FeRu7 (Fm-3m)

FeRu7 was built from FeIr7 (Fm-3m) by replacing Ir by Ru.

PBEsol: plane-wave DFT (GPAW), gave the structure
MACE-MPA-0: machine-learned potential, relaxed for itself
r2SCAN: meta-GGA DFT (VASP), relaxed for itself

Computing times, on virtual CPUs of a shared Intel Xeon server
Method | k-points | One run
PBEsol (GPAW) | 8×8×8 | 2 min on 6 CPUs
r2SCAN (VASP) | 8×8×8 | not given
MACE-MPA-0 | n/a | under 1 s on 1 CPU
PBEsol+DMFT (w2dynamics) | 14×14×14 | not given
One run is the wall time to compute the 8-atom cell from scratch, at fixed geometry with those k-points, plus any analysis of its bands, orbitals and charges, which differs between methods. DMFT's k-points and times are for primitive cells, which can have fewer atoms, and one run covers its bands and all the iterations of its loop.

The density of states is a broadened average over interpolated bands, and can be 20% or more from the value at the Fermi level itself. The spins were started parallel, and another order may lie lower.

The crystal is cubic (Fm-3m). Its primitive cell in extended XYZ format, in Å:
8
Lattice="0 3.7384 3.7384 3.7384 0 3.7384 3.7384 3.7384 0" pbc="T T T"
Fe 0 0 0
Ru 3.738 3.738 3.738
Ru 0 1.869 1.869
Ru 1.869 3.738 1.869
Ru 3.738 1.869 1.869
Ru 1.869 0 1.869
Ru 1.869 1.869 3.738
Ru 1.869 1.869 0

Property | Method and value
Formation energy (eV/atom) | PBEsol gives 0.131, MACE-MPA-0 gives 0.153, r2SCAN gives 0.154
Spin moment per atom (μB) | PBEsol gives 0.18, r2SCAN gives 0.25
Volume per atom (Å³) | PBEsol gives 13.06, MACE-MPA-0 gives 13.74, r2SCAN gives 13.45
Bulk modulus (GPa) | MACE-MPA-0 gives 283
Density of states at E_F (states/eV per atom) | PBEsol gives 1.07, r2SCAN gives 0.93

It has no band gap in PBEsol, and the states at the Fermi level are mainly Ru d. Dynamical mean-field theory (PBEsol+DMFT in w2dynamics; U = 6.6 eV and J = 0.82 eV on Fe d; U = 4.7 eV and J = 0.62 eV on Ru d) describes the paramagnet at 600 K. Such results depend on U and J. The paramagnet is a metal whose quasiparticles are damped, so its mass enhancement is rough. It has a mass enhancement of 1.5 and unscreened d moments of up to 1.0 μB.

At 0 K, MACE-MPA-0 finds no imaginary vibration in a supercell of 64 atoms. In PBEsol it is unstable against its elements.